LiAuIBr2 (P-1)

This crystal was derived from RbAuI3 (C2/m) by replacing 66.7% of the I by Br in an ordered pattern, then replacing Rb by Li.

How was it computed?
Structure relaxed by r2SCAN in our DFT code. Also run on that structure: the hybrid HSE06@PBE (GPAW). Relaxed separately: PBEsol (our DFT code).

Computing times, on virtual CPUs of a shared Intel Xeon (Granite Rapids) server
Method | k-points | One run
r2SCAN (our DFT code) | 4×4×4 | 3.6 min on 1 CPU
r2SCAN (VASP) | 4×4×4 | not given
PBEsol (our DFT code) | 4×4×4 | 1.7 min on 1 CPU
HSE06@PBE (GPAW) | 3×2×2 | not given
One run is the wall time to compute the 10-atom cell from scratch, at fixed geometry with those k-points, plus any analysis of its bands, orbitals and charges, which differs between methods.

An atom moved by 1.3 Å as the cell relaxed, so its bonds may not be those that it was built with. The cell's proportions changed by 25% as it relaxed. The HSE06@PBE k-mesh misses a band edge, which was reached by a step of 0.15 eV along the r2SCAN bands. Spin-orbit coupling is left out of the properties listed below, though the crystal holds I. The formation energy's elemental references include the Br2 molecule and the I2 molecule.

What does the calculation predict?
Property | Method and value
Band gap (eV) | r2SCAN gives 0.84, HSE06@PBE gives 1.45, PBEsol gives 0.21
Formation energy (eV/atom) | r2SCAN gives −0.855, PBEsol gives −0.770
Volume per atom (Å³) | r2SCAN gives 31.37, PBEsol gives 28.75

In r2SCAN the gap is indirect; the valence edge is mainly I p and Au d; the conduction edge is mainly I p, Br p and Au d. The machine-learned potential PET-OMat-S disagrees on the volume per atom, giving 35.01 Å³.

What is known of its stability?
At 0 K, the machine-learned potential PET-OMat-S finds no imaginary vibration in a supercell of 80 atoms.

Where are the atoms?
The crystal is triclinic (P-1). Its primitive cell in fractional coordinates:
a, b, c = 7.333, 6.762, 7.247 Å; α, β, γ = 70.29°, 73.42°, 71.07°
Li 0.0416 0.4053 0.2737
Li 0.9584 0.5947 0.7263
Br 0.7562 0.6853 0.4335
Br 0.2065 0.6508 0.9342
Br 0.7935 0.3492 0.0658
Br 0.2438 0.3147 0.5665
I 0.2356 0.978 0.2279
I 0.7644 0.022 0.7721
Au 0 0 0
Au 0.5 0.5 0.5